Relaxed structures: TaO

Hydrostatic pressure was applied to TaO. The atoms and the lattice relaxed at each pressure.

TaO (R-3m), relaxed in LDA (our DFT code):
{"group": "R-3m", "cell": {"a": 2.777, "c": 9.463}, "sites": [["O", "3a", 0, 0, 0], ["Ta", "3b", 0, 0, 0.5]]}

TaO (R-3m), relaxed in vdW-DF3-opt1 (Quantum ESPRESSO):
{"group": "R-3m", "cell": {"a": 2.803, "c": 9.628}, "sites": [["O", "3a", 0, 0, 0], ["Ta", "3b", 0, 0, 0.5]]}

TaO (R-3m), relaxed in HISS (our DFT code):
{"group": "R-3m", "cell": {"a": 2.784, "c": 9.626}, "sites": [["O", "3a", 0, 0, 0], ["Ta", "3b", 0, 0, 0.5]]}

TaO (R-3m), at 4 GPa, relaxed in r2SCAN (our DFT code):
{"group": "R-3m", "cell": {"a": 2.791, "c": 9.636}, "sites": [["O", "3a", 0, 0, 0], ["Ta", "3b", 0, 0, 0.5]]}

TaO (R-3m), at 4 GPa, relaxed in PBEsol (VASP):
{"group": "R-3m", "cell": {"a": 2.787, "c": 9.542}, "sites": [["O", "3a", 0, 0, 0], ["Ta", "3b", 0, 0, 0.5]]}

TaO (R-3m), at 4 GPa, relaxed in LDA (our DFT code):
{"group": "R-3m", "cell": {"a": 2.766, "c": 9.414}, "sites": [["O", "3a", 0, 0, 0], ["Ta", "3b", 0, 0, 0.5]]}

TaO (R-3m), at 4 GPa, relaxed in vdW-DF3-opt1 (Quantum ESPRESSO):
{"group": "R-3m", "cell": {"a": 2.791, "c": 9.575}, "sites": [["O", "3a", 0, 0, 0], ["Ta", "3b", 0, 0, 0.5]]}

TaO (R-3m), at 4 GPa, relaxed in HSE06 (our DFT code):
{"group": "R-3m", "cell": {"a": 2.783, "c": 9.596}, "sites": [["O", "3a", 0, 0, 0], ["Ta", "3b", 0, 0, 0.5]]}

TaO (R-3m), at 4 GPa, relaxed in HISS (our DFT code):
{"group": "R-3m", "cell": {"a": 2.773, "c": 9.578}, "sites": [["O", "3a", 0, 0, 0], ["Ta", "3b", 0, 0, 0.5]]}

TaO (R-3m), at 8 GPa, relaxed in r2SCAN (our DFT code):
{"group": "R-3m", "cell": {"a": 2.779, "c": 9.587}, "sites": [["O", "3a", 0, 0, 0], ["Ta", "3b", 0, 0, 0.5]]}

TaO (R-3m), at 8 GPa, relaxed in PBEsol (VASP):
{"group": "R-3m", "cell": {"a": 2.776, "c": 9.492}, "sites": [["O", "3a", 0, 0, 0], ["Ta", "3b", 0, 0, 0.5]]}

TaO (R-3m), at 8 GPa, relaxed in LDA (our DFT code):
{"group": "R-3m", "cell": {"a": 2.756, "c": 9.369}, "sites": [["O", "3a", 0, 0, 0], ["Ta", "3b", 0, 0, 0.5]]}

TaO (R-3m), at 8 GPa, relaxed in vdW-DF3-opt1 (Quantum ESPRESSO):
{"group": "R-3m", "cell": {"a": 2.779, "c": 9.525}, "sites": [["O", "3a", 0, 0, 0], ["Ta", "3b", 0, 0, 0.5]]}

TaO (R-3m), at 8 GPa, relaxed in HSE06 (our DFT code):
{"group": "R-3m", "cell": {"a": 2.772, "c": 9.548}, "sites": [["O", "3a", 0, 0, 0], ["Ta", "3b", 0, 0, 0.5]]}

TaO (R-3m), at 8 GPa, relaxed in HISS (our DFT code):
{"group": "R-3m", "cell": {"a": 2.762, "c": 9.534}, "sites": [["O", "3a", 0, 0, 0], ["Ta", "3b", 0, 0, 0.5]]}

TaO (R-3m), at 16 GPa, relaxed in r2SCAN (our DFT code):
{"group": "R-3m", "cell": {"a": 2.758, "c": 9.497}, "sites": [["O", "3a", 0, 0, 0], ["Ta", "3b", 0, 0, 0.5]]}

TaO (R-3m), at 16 GPa, relaxed in PBEsol (VASP):
{"group": "R-3m", "cell": {"a": 2.756, "c": 9.401}, "sites": [["O", "3a", 0, 0, 0], ["Ta", "3b", 0, 0, 0.5]]}

TaO (R-3m), at 16 GPa, relaxed in LDA (our DFT code):
{"group": "R-3m", "cell": {"a": 2.736, "c": 9.286}, "sites": [["O", "3a", 0, 0, 0], ["Ta", "3b", 0, 0, 0.5]]}

TaO (R-3m), at 16 GPa, relaxed in vdW-DF3-opt1 (Quantum ESPRESSO):
{"group": "R-3m", "cell": {"a": 2.759, "c": 9.435}, "sites": [["O", "3a", 0, 0, 0], ["Ta", "3b", 0, 0, 0.5]]}

TaO (R-3m), at 16 GPa, relaxed in HSE06 (our DFT code):
{"group": "R-3m", "cell": {"a": 2.751, "c": 9.461}, "sites": [["O", "3a", 0, 0, 0], ["Ta", "3b", 0, 0, 0.5]]}

TaO (R-3m), at 16 GPa, relaxed in HISS (our DFT code):
{"group": "R-3m", "cell": {"a": 2.742, "c": 9.451}, "sites": [["O", "3a", 0, 0, 0], ["Ta", "3b", 0, 0, 0.5]]}
